Relaxed structures: NiMoO4

In NiMoO4, one Ni atom in 4 was replaced by Al or Cu. All runs used one cell of 24 atoms, in which the atoms and the lattice relaxed.

NiMoO4 (P2/c), spin-polarized, not the ground state, relaxed in r2SCAN+rVV10 (our DFT code):
{"group": "P2/c", "cell": {"a": 4.55, "b": 5.647, "c": 4.846, "beta": 90.97}, "sites": [["Mo", "2f", 0.5, 0.3137, 0.75], ["Ni", "2e", 0, 0.1586, 0.25], ["O", "4g", 0.2406, 0.12, 0.9083], ["O", "4g", 0.2764, 0.3917, 0.4318]]}

NiMoO4 (P2/c), spin-polarized, not the ground state, relaxed in B3LYP (our DFT code):
{"group": "P2/c", "cell": {"a": 4.637, "b": 5.753, "c": 4.902, "beta": 90.64}, "sites": [["Mo", "2f", 0.5, 0.314, 0.75], ["Ni", "2e", 0, 0.1624, 0.25], ["O", "4g", 0.2441, 0.1249, 0.9038], ["O", "4g", 0.2824, 0.3909, 0.4365]]}

NiMoO4 (P2/c), spin-polarized, not the ground state, relaxed in PBEsol+U (SIESTA):
{"group": "P2/c", "cell": {"a": 4.572, "b": 5.664, "c": 4.869, "beta": 90.71}, "sites": [["Mo", "2f", 0.5, 0.3169, 0.75], ["Ni", "2e", 0, 0.1599, 0.25], ["O", "4g", 0.2403, 0.1205, 0.9064], ["O", "4g", 0.2775, 0.3935, 0.4311]]}

Al substituting for Ni in NiMoO4 (P2/c), 1 in 4, spin-polarized, not the ground state, relaxed in r2SCAN (our DFT code):
24
Lattice="-4.4849 0 -4.8806 4.5801 0 -4.8508 -4.5325 -5.6029 -0.0149" pbc="T T T"
Mo -2.183 -3.823 -8.522
Ni 0.089 -0.879 -8.499
O -3.406 -4.893 -7.677
O -3.192 -2.178 -7.657
O -1.173 -3.404 -6.993
O -0.985 -0.607 -6.792
Al -4.473 -4.683 -6.097
Mo -2.2 -1.77 -6.104
O 1.104 -0.607 -5.372
O -3.281 -3.493 -5.261
O -3.392 -0.688 -5.318
O 1.292 -3.404 -5.172
O -5.54 -4.893 -4.517
O -5.754 -2.178 -4.537
O -1.235 -2.22 -4.549
O -1.035 -4.947 -4.405
Mo -2.231 -3.834 -3.657
Ni 0.03 -0.879 -3.665
O -3.426 -4.947 -2.909
O -3.226 -2.22 -2.764
O -1.18 -3.493 -2.052
O -1.069 -0.688 -1.995
Ni -4.521 -4.734 -1.231
Mo -2.261 -1.77 -1.21

Al substituting for Ni in NiMoO4 (P2/c), 1 in 4, spin-polarized, not the ground state, relaxed in PBEsol (our DFT code):
24
Lattice="-4.4545 0 -4.877 4.5371 0 -4.8362 -4.4958 -5.5591 -0.0204" pbc="T T T"
Mo -2.176 -3.769 -8.509
Ni 0.08 -0.852 -8.491
O -3.387 -4.857 -7.671
O -3.19 -2.148 -7.668
O -1.164 -3.398 -6.955
O -0.977 -0.613 -6.8
Al -4.444 -4.671 -6.091
Mo -2.189 -1.784 -6.096
O -3.26 -3.462 -5.266
O -3.383 -0.691 -5.308
O 1.08 -0.613 -5.341
O 1.267 -3.398 -5.187
O -5.502 -4.857 -4.512
O -1.213 -2.183 -4.519
O -5.699 -2.148 -4.514
O -1.022 -4.897 -4.408
Mo -2.217 -3.779 -3.653
Ni 0.024 -0.852 -3.651
O -3.412 -4.897 -2.897
O -3.221 -2.183 -2.786
O -1.174 -3.462 -2.039
O -1.051 -0.691 -1.997
Ni -4.485 -4.72 -1.235
Mo -2.244 -1.784 -1.21

Al substituting for Ni in NiMoO4 (P2/c), 1 in 4, spin-polarized, not the ground state, relaxed in r2SCAN+rVV10 (our DFT code):
24
Lattice="-4.4642 0 -4.8661 4.566 0 -4.8428 -4.5151 -5.5852 -0.0116" pbc="T T T"
Mo -2.169 -3.811 -8.501
Ni 0.095 -0.877 -8.478
O -3.387 -4.883 -7.655
O -3.181 -2.175 -7.64
O -1.157 -3.391 -6.973
O -0.977 -0.601 -6.78
Al -4.452 -4.671 -6.08
Mo -2.188 -1.766 -6.088
O 1.104 -0.601 -5.356
O -3.376 -0.68 -5.3
O -3.268 -3.476 -5.249
O 1.284 -3.391 -5.164
O -5.516 -4.883 -4.504
O -5.722 -2.175 -4.52
O -1.22 -2.215 -4.535
O -1.028 -4.936 -4.397
Ni 0.032 -0.877 -3.658
Mo -2.219 -3.822 -3.647
O -3.411 -4.936 -2.896
O -3.219 -2.215 -2.759
O -1.17 -3.476 -2.045
O -1.063 -0.68 -1.994
Ni -4.502 -4.719 -1.225
Mo -2.25 -1.766 -1.206

Al substituting for Ni in NiMoO4 (P2/c), 1 in 4, spin-polarized, not the ground state, relaxed in HSE06 (VASP) (doubtful):
24
Lattice="-4.5256 0 -4.8967 4.5905 0 -4.8382 -4.558 -5.6158 -0.0293" pbc="T T T"
Mo -2.222 -3.835 -8.533
Ni 0.029 -0.887 -8.495
O -3.429 -4.875 -7.686
O -3.204 -2.187 -7.66
O -1.218 -3.407 -7.034
O -1.033 -0.622 -6.766
Al -4.517 -4.637 -6.114
Mo -2.24 -1.776 -6.1
O 1.114 -0.622 -5.403
O -3.318 -3.49 -5.287
O -3.416 -0.711 -5.329
O 1.299 -3.407 -5.135
O -5.831 -2.187 -4.567
O -1.271 -2.232 -4.596
O -5.606 -4.875 -4.541
O -1.031 -4.978 -4.391
Mo -2.255 -3.855 -3.665
Ni 0.052 -0.887 -3.673
O -3.479 -4.978 -2.939
O -3.239 -2.232 -2.735
O -1.191 -3.49 -2.043
O -1.093 -0.711 -2.001
Ni -4.55 -4.731 -1.246
Mo -2.27 -1.776 -1.23

Al substituting for Ni in NiMoO4 (P2/c), 1 in 4, spin-polarized, not the ground state, relaxed in PBEsol+U (SIESTA):
24
Lattice="-4.4863 0 -4.8994 4.574 0 -4.8626 -4.5302 -5.6019 -0.0184" pbc="T T T"
Mo -2.188 -3.804 -8.551
Ni 0.089 -0.887 -8.518
O -3.412 -4.896 -7.708
O -3.202 -2.191 -7.688
O -1.175 -3.388 -7.006
O -0.992 -0.604 -6.811
Al -4.475 -4.686 -6.12
Mo -2.207 -1.789 -6.126
O 1.101 -0.604 -5.391
O -3.28 -3.472 -5.279
O -3.397 -0.683 -5.339
O 1.284 -3.388 -5.196
O -5.749 -2.191 -4.551
O -1.235 -2.232 -4.557
O -5.539 -4.896 -4.531
O -1.037 -4.949 -4.416
Mo -2.232 -3.819 -3.67
Ni 0.02 -0.887 -3.684
O -3.428 -4.949 -2.924
O -3.23 -2.232 -2.783
O -1.185 -3.472 -2.061
O -1.067 -0.683 -2.001
Ni -4.519 -4.729 -1.239
Mo -2.257 -1.789 -1.214

Cu substituting for Ni in NiMoO4 (P2/c), 1 in 4, spin-polarized, not the ground state, relaxed in r2SCAN (our DFT code):
24
Lattice="-4.5452 0 -4.8707 4.6216 0 -4.8225 -4.5834 -5.6936 -0.0241" pbc="T T T"
Mo -2.225 -3.893 -8.494
Ni 0.065 -0.908 -8.48
O -3.442 -4.978 -7.696
O -3.251 -2.241 -7.607
O -1.221 -3.482 -6.963
O -1.057 -0.742 -6.85
Cu -4.536 -4.733 -6.082
Mo -2.247 -1.79 -6.058
O -3.439 -0.677 -5.306
O 1.153 -0.742 -5.266
O -3.243 -3.455 -5.177
O 1.316 -3.482 -5.154
O -5.82 -2.241 -4.558
O -5.63 -4.978 -4.469
O -1.235 -2.218 -4.526
O -1.066 -5.006 -4.405
Mo -2.263 -3.91 -3.647
Ni 0.03 -0.908 -3.636
O -3.461 -5.006 -2.889
O -3.291 -2.218 -2.768
O -1.283 -3.455 -2.117
O -1.087 -0.677 -1.988
Ni -4.574 -4.794 -1.236
Mo -2.279 -1.79 -1.236

Cu substituting for Ni in NiMoO4 (P2/c), 1 in 4, spin-polarized, not the ground state, relaxed in PBEsol (our DFT code) (doubtful):
24
Lattice="-4.4729 0 -4.8727 4.56 0 -4.8356 -4.5165 -5.6122 -0.0185" pbc="T T T"
Mo -2.182 -3.827 -8.504
Ni 0.081 -0.867 -8.501
O -3.377 -4.959 -7.757
O -3.219 -2.194 -7.631
O -1.183 -3.441 -6.937
O -1.01 -0.721 -6.88
Cu -4.462 -4.671 -6.086
Mo -2.2 -1.782 -6.074
O -3.405 -0.659 -5.308
O 1.119 -0.721 -5.255
O -3.202 -3.408 -5.2
O 1.292 -3.441 -5.199
O -5.705 -2.194 -4.542
O -1.198 -2.168 -4.504
O -5.547 -4.959 -4.416
O -1.024 -4.938 -4.424
Mo -2.226 -3.823 -3.65
Ni 0.028 -0.867 -3.634
O -3.428 -4.938 -2.876
O -3.254 -2.168 -2.796
O -1.249 -3.408 -2.1
O -1.047 -0.659 -1.992
Ni -4.506 -4.751 -1.232
Mo -2.251 -1.782 -1.226

Cu substituting for Ni in NiMoO4 (P2/c), 1 in 4, spin-polarized, not the ground state, relaxed in r2SCAN+rVV10 (our DFT code):
24
Lattice="-4.5176 0 -4.8539 4.6058 0 -4.8173 -4.5617 -5.6707 -0.0183" pbc="T T T"
Mo -2.204 -3.875 -8.471
Ni 0.074 -0.9 -8.46
O -3.414 -4.966 -7.67
O -3.233 -2.235 -7.589
O -1.199 -3.463 -6.941
O -1.043 -0.73 -6.833
Cu -4.507 -4.726 -6.063
Mo -2.229 -1.783 -6.04
O -3.417 -0.669 -5.286
O 1.154 -0.73 -5.256
O -3.232 -3.439 -5.164
O 1.309 -3.463 -5.148
O -5.599 -4.966 -4.455
O -5.78 -2.235 -4.536
O -1.215 -2.214 -4.512
O -1.055 -4.992 -4.398
Mo -2.248 -3.893 -3.636
Ni 0.036 -0.9 -3.629
O -3.44 -4.992 -2.874
O -3.28 -2.214 -2.76
O -1.263 -3.439 -2.108
O -1.078 -0.669 -1.986
Ni -4.551 -4.772 -1.227
Mo -2.266 -1.783 -1.232

Cu substituting for Ni in NiMoO4 (P2/c), 1 in 4, spin-polarized, not the ground state, relaxed in PBEsol+U (SIESTA):
24
Lattice="-4.5501 0 -4.8871 4.6211 0 -4.8335 -4.5856 -5.6904 -0.0268" pbc="T T T"
Mo -2.231 -3.872 -8.519
Ni 0.063 -0.912 -8.509
O -3.443 -4.986 -7.733
O -3.259 -2.253 -7.635
O -1.226 -3.466 -6.973
O -1.058 -0.736 -6.869
Cu -4.541 -4.737 -6.102
Mo -2.25 -1.805 -6.077
O -3.443 -0.674 -5.334
O 1.147 -0.736 -5.282
O 1.315 -3.466 -5.178
O -3.254 -3.435 -5.196
O -5.824 -2.253 -4.569
O -5.639 -4.986 -4.471
O -1.236 -2.231 -4.535
O -1.068 -5.005 -4.412
Mo -2.266 -3.89 -3.659
Ni 0.026 -0.912 -3.642
O -3.464 -5.005 -2.906
O -3.296 -2.231 -2.782
O -1.278 -3.435 -2.121
O -1.089 -0.674 -1.983
Ni -4.577 -4.78 -1.242
Mo -2.283 -1.805 -1.24
